Crystal record: HfPdGeSi (Pmn21)

This crystal was built from TiPdGeSi (Pmn21; itself made from PdSi by substitution) by replacing Ti by Hf.

The geometry is from PBEsol (420 eV cutoff) under symmetry constraints. Values from the hybrid HSE12, the machine-learned potential PET-MAD-S 1.6 and r2SCAN follow a separate relaxation.

Computing times, on virtual CPUs of a shared Intel Xeon server
Method | k-points | One run
PBEsol | 10×6×6 | 3.5 min on 1 CPU
r2SCAN | 10×6×6 | 2.4 min on 1 CPU
HSE12 | 8×5×5 | 3.8 min on 4 CPUs
PET-MAD-S 1.6 | n/a | under 1 s on 1 CPU
One run is the wall time to compute the 8-atom cell from scratch, at fixed geometry with those k-points, plus any analysis of its bands, orbitals and charges, which differs between methods.

HSE12 tends to make a metal's bands too wide and its moments too large, so a GGA is often nearer to measurement. HSE12 is a refit of the screened hybrid HSE06, with more exact exchange. The density of states is a broadened average over interpolated bands, and can be 20% or more from the value at the Fermi level itself.

{"space_group": "Pmn21 (No. 31)", "abc_angstrom": [3.634, 5.721, 6.529], "angles": [90, 90, 90], "sites": [["Si", "2a", 0, 0.4102, 0.0702], ["Hf", "2a", 0, 0.7815, 0.8266], ["Ge", "2a", 0, 0.8793, 0.4229], ["Pd", "2a", 0, 0.2822, 0.6804]]}

Property | PBEsol | HSE12 | PET-MAD-S 1.6 | r2SCAN
Formation energy (eV/atom) | −0.474 | n/a | −0.385 | −0.415
Volume per atom (Å³) | 16.97 | 17.29 | 17.32 | 17.34
Bulk modulus (GPa) | 136 | n/a | 122 | 131
Density of states at E_F (states/eV per atom) | 0.39 | 0.27 | n/a | 0.36
Shear modulus (GPa) | 35 | n/a | 21 | 46
Debye temperature from elasticity (K) | 253 | n/a | 198 | 288
Highest phonon at Γ (cm⁻¹) | 356 | n/a | 347 | 362

It has no band gap in PBEsol. It has none in HSE12 either.

At 0 K, PBEsol finds no imaginary vibration at the zone centre, though PET-MAD-S 1.6 finds a vibration that is very soft or unstable.